Computed properties of ZrNb5C6 (P4/mmm)

ZrNb5C6 was derived from ZrTi5C6 (P4/mmm; itself made from TiC by substitution) by replacing Ti by Nb.

The geometry is from PBEsol (our DFT code, 420 eV cutoff) under symmetry constraints. Values from the machine-learned potential PET-MAD-S 1.6 follow a separate relaxation.

Computing times, on virtual CPUs of a shared Intel Xeon server
Method | k-points | One run
PBEsol (our DFT code) | 11×11×3 | 55 s on 1 CPU
r2SCAN (our DFT code) | 11×11×3 | 88 s on 1 CPU
rMS-RPBEl (VASP) | 11×11×3 | not given
HSE06 (our DFT code) | 10×10×3 | 78 s on 6 CPUs
HSE12 (our DFT code) | 10×10×3 | 1.9 min on 6 CPUs
PET-MAD-S 1.6 | n/a | under 1 s on 1 CPU
One run is the wall time to compute the 12-atom cell from scratch, at fixed geometry with those k-points, plus any analysis of its bands, orbitals and charges, which differs between methods.

The formation energy's elemental references include diamond-cubic C. The resistivity is only the part that phonons cause in a perfect, ordered crystal, by the Boltzmann equation with harmonic phonons and no thermal expansion. In tests, half of 74 compounds measured 1.1 to 2 times r2SCAN's value, or 1.2 to 2.1 times PBEsol's, in part from their defects. A quarter measured more, carbides often several times as much, and a few about a third less than was computed. The mean over directions is the inverse of the mean conductivity, and is near a polycrystal's value.

Method | Formation energy (eV/atom) | Volume per atom (Å³) | Resistivity from phonons at 300 K (mean over directions), in μΩ cm | Bulk modulus (GPa)
PBEsol | −0.679 | 11.27 | 22.4 | 305
PET-MAD-S 1.6 | −0.744 | 11.60 | n/a | 258

It has no band gap in PBEsol, and the states at the Fermi level are mainly Nb d. It has none in HSE06 or HSE12 either.

At 0 K, PBEsol finds no imaginary vibration in a supercell of 384 atoms, though r2SCAN in our DFT code finds an imaginary vibration in a supercell of 384 atoms, which may only come from too few k-points.

The crystal is tetragonal (P4/mmm). Its primitive cell in POSCAR format:
ZrNb5C6
1.0
3.173 0 0
0 3.173 0
0 0 13.4321
C Nb Zr
6 5 1
Direct
0 0 0.1655
0.5 0.5 0.3295
0 0 0.5
0.5 0.5 0.6705
0 0 0.8345
0.5 0.5 0
0 0 0
0.5 0.5 0.1651
0 0 0.3311
0 0 0.6689
0.5 0.5 0.8349
0.5 0.5 0.5